Relaxed structures: MoMn2Ga

Films of MoMn2Ga with (110) faces were cut to different thicknesses. Each has the bulk's composition, and bare surfaces. The in-plane lattice was held at the bulk's, and all atoms relaxed.

MoMn2Ga (P4/mmm), spin-polarized, relaxed in PBEsol (GPAW):
{"group": "P4/mmm", "cell": {"a": 2.978, "c": 5.661}, "sites": [["Ga", "1d", 0.5, 0.5, 0.5], ["Mn", "2g", 0, 0, 0.248], ["Mo", "1c", 0.5, 0.5, 0]]}

The (110) surface of MoMn2Ga (P4/mmm), 4.2 Å film, spin-polarized, relaxed in r2SCAN (VASP) (doubtful):
8
Lattice="5.8201 0 0 0 4.4758 0 0 0 15.102" pbc="T T F"
Ga 2.91 0 6.168
Mo 0 0 6.422
Mn 1.442 2.238 6.534
Mn 4.378 2.238 6.534
Mn 1.442 0 8.568
Mn 4.378 0 8.568
Mo 0 2.238 8.68
Ga 2.91 2.238 8.934

The (110) surface of MoMn2Ga (P4/mmm), 4.2 Å film, spin-polarized, relaxed in PBEsol (GPAW) (doubtful):
8
Lattice="5.6612 0 0 0 4.2117 0 0 0 15.102" pbc="T T F"
Ga 2.831 0 6.11
Mo 0 0 6.436
Mn 1.432 2.106 6.723
Mn 4.23 2.106 6.723
Mn 1.432 0 8.379
Mn 4.23 0 8.379
Mo 0 2.106 8.666
Ga 2.831 2.106 8.992

The (110) surface of MoMn2Ga (P4/mmm), 6.3 Å film, spin-polarized, relaxed in r2SCAN (VASP) (doubtful):
12
Lattice="5.8201 0 0 0 4.4758 0 0 0 17.204" pbc="T T F"
Ga 2.91 0 6.218
Mn 1.443 2.238 6.348
Mn 4.377 2.238 6.348
Mo 0 0 6.433
Mn 1.436 0 8.602
Mn 4.384 0 8.602
Mo 0 2.238 8.602
Ga 2.91 2.238 8.602
Mo 0 0 10.771
Mn 1.443 2.238 10.856
Mn 4.377 2.238 10.856
Ga 2.91 0 10.986

The (110) surface of MoMn2Ga (P4/mmm), 6.3 Å film, spin-polarized, relaxed in PBEsol (GPAW) (doubtful):
12
Lattice="5.6612 0 0 0 4.2117 0 0 0 17.204" pbc="T T F"
Ga 2.831 0 6.155
Mo 0 0 6.469
Mn 1.404 2.106 6.598
Mn 4.257 2.106 6.598
Mn 1.379 0 8.602
Mn 4.282 0 8.602
Mo 0 2.106 8.602
Ga 2.831 2.106 8.602
Mn 1.404 2.106 10.606
Mn 4.257 2.106 10.606
Mo 0 0 10.735
Ga 2.831 0 11.049

The (110) surface of MoMn2Ga (P4/mmm), 8.4 Å film, spin-polarized, relaxed in r2SCAN (VASP) (doubtful):
16
Lattice="5.8201 0 0 0 4.4758 0 0 0 19.306" pbc="T T F"
Ga 2.91 0 6.063
Mo 0 0 6.278
Mn 1.456 2.238 6.381
Mn 4.364 2.238 6.381
Mn 1.432 0 8.424
Mn 4.388 0 8.424
Mo 0 2.238 8.585
Ga 2.91 2.238 8.647
Mo 0 0 10.721
Ga 2.91 0 10.659
Mn 1.432 2.238 10.882
Mn 4.388 2.238 10.882
Mn 1.456 0 12.925
Mn 4.364 0 12.925
Mo 0 2.238 13.028
Ga 2.91 2.238 13.243

The (110) surface of MoMn2Ga (P4/mmm), 8.4 Å film, spin-polarized, relaxed in PBEsol (GPAW) (doubtful):
16
Lattice="5.6612 0 0 0 4.2117 0 0 0 19.306" pbc="T T F"
Ga 2.831 0 6.084
Mo 0 0 6.396
Mn 1.432 2.106 6.631
Mn 4.229 2.106 6.631
Mn 1.383 0 8.386
Mn 4.278 0 8.386
Mo 0 2.106 8.617
Ga 2.831 2.106 8.736
Ga 2.831 0 10.57
Mo 0 0 10.689
Mn 1.383 2.106 10.92
Mn 4.278 2.106 10.92
Mn 1.432 0 12.675
Mn 4.229 0 12.675
Mo 0 2.106 12.91
Ga 2.831 2.106 13.222
